Relaxed structures: Sn4S6SeTe

In Sn4S6SeTe, a fraction x of the Sn atoms was replaced by Ge. Every composition used one cell of 12 atoms with 4 of these sites, and the atoms and the lattice relaxed.

Sn3GeS6SeTe (Cm), relaxed in r2SCAN (VASP):
{"group": "Cm", "cell": {"a": 12.725, "b": 7.672, "c": 7.289, "beta": 124.71}, "sites": [["Ge", "2a", 0.3741, 0, 0.1223], ["S", "2a", 0.1183, 0.5, 0.8599], ["S", "2a", 0.1266, 0, 0.389], ["S", "4b", 0.3707, 0.2273, 0.8862], ["S", "4b", 0.3767, 0.2268, 0.3653], ["Se", "2a", 0.1258, 0, 0.8926], ["Sn", "2a", 0.3725, 0, 0.6238], ["Sn", "4b", 0.1244, 0.2475, 0.6278], ["Te", "2a", 0.1389, 0.5, 0.3537]]}

Sn2Ge2S6SeTe (Cm), relaxed in r2SCAN (VASP):
{"group": "Cm", "cell": {"a": 12.57, "b": 7.226, "c": 7.41, "beta": 123.82}, "sites": [["Ge", "4b", 0.1258, 0.2478, 0.6268], ["S", "2a", 0.1223, 0.5, 0.8471], ["S", "2a", 0.1264, 0, 0.4063], ["S", "4b", 0.3582, 0.2485, 0.8609], ["S", "4b", 0.3901, 0.2473, 0.3942], ["Se", "2a", 0.114, 0, 0.8668], ["Sn", "2a", 0.3708, 0, 0.1227], ["Sn", "2a", 0.3753, 0, 0.6288], ["Te", "2a", 0.1432, 0.5, 0.3645]]}

SnGe3S6SeTe (R3m), relaxed in r2SCAN (VASP):
{"group": "R3m", "cell": {"a": 7.22, "c": 17.686}, "sites": [["Ge", "9b", 0.1685, 0.337, 0.4589], ["S", "9b", 0.0124, 0.5062, 0.3843], ["S", "9b", 0.1733, 0.3465, 0.2018], ["Se", "3a", 0, 0, 0.8787], ["Sn", "3a", 0, 0, 0.6259], ["Te", "3a", 0, 0, 0.3603]]}

Ge4S6SeTe (R3m), relaxed in PBEsol (GPAW):
{"group": "R3m", "cell": {"a": 7.165, "c": 16.579}, "sites": [["Ge", "3a", 0, 0, 0.3737], ["Ge", "9b", 0.0077, 0.5038, 0.8742], ["S", "9b", 0.0155, 0.5078, 0.1246], ["S", "9b", 0.1743, 0.3485, 0.9562], ["Se", "3a", 0, 0, 0.1145], ["Te", "3a", 0, 0, 0.6466]]}
